Monoclinic Hf2Ti4AgSb from first principles

This crystal was modelled from Ti6PdSb (Pm-3) by replacing 33.3% of the Ti by Hf in an ordered pattern, then replacing Pd by Ag.

How was it computed?
Structure relaxed by r2SCAN in a DFT program. Relaxed separately: the hybrid HSE06, PBEsol and the machine-learned potential PET-OMat-S.

Computing times, on virtual CPUs of a shared AMD EPYC server
Method | k-points | One run
r2SCAN | 7×7×7 | 3.4 min on 1 CPU
PBEsol | 7×7×7 | 1.8 min on 1 CPU
r2SCAN (second run) | 7×7×7 | 2.1 min on 1 CPU
HSE06 | 6×6×6 | 1.7 min on 8 CPUs
PET-OMat-S | n/a | under 1 s on 1 CPU
One run is the wall time to compute the 8-atom cell from scratch, at fixed geometry with those k-points, plus any analysis of its bands, orbitals and charges, which differs between methods.

HSE06 tends to make a metal's bands too wide and its moments too large, so a GGA is often nearer to measurement. The density of states is a broadened average over interpolated bands, and can be 20% or more from the value at the Fermi level itself.

Where are the atoms?
data_Hf2Ti4AgSb
_symmetry_space_group_name_H-M 'Pm'
_symmetry_Int_Tables_number 6
_cell_length_a 5.285
_cell_length_b 5.267
_cell_length_c 5.316
_cell_angle_alpha 90
_cell_angle_beta 90.11
_cell_angle_gamma 90
loop_
_atom_site_label
_atom_site_fract_x
_atom_site_fract_y
_atom_site_fract_z
Hf1 0.7628 0.5 0.001
Ti1 0.2529 0.5 0.9995
Hf2 0.4943 0 0.2406
Ti2 0.4939 0 0.7485
Ti3 0.9995 0.2453 0.5047
Ag1 0.0023 0 0.9959
Sb1 0.4948 0.5 0.505

What does the calculation predict?
Method | Formation energy (eV/atom) | Volume per atom (Å³) | Bulk modulus (GPa) | Density of states at E_F (states/eV per atom)
r2SCAN | −0.169 | 18.50 | n/a | 0.81
HSE06 | −0.122 | 18.51 | n/a | 0.65
PBEsol | −0.202 | 17.97 | n/a | 0.86
PET-OMat-S | −0.153 | 18.75 | 111 | n/a

It has no band gap in r2SCAN, and the states at the Fermi level are mainly Ti d and Hf d. It has none in HSE06 either.

What is known of its stability?
At 0 K, PET-OMat-S finds no imaginary vibration in a supercell of 64 atoms.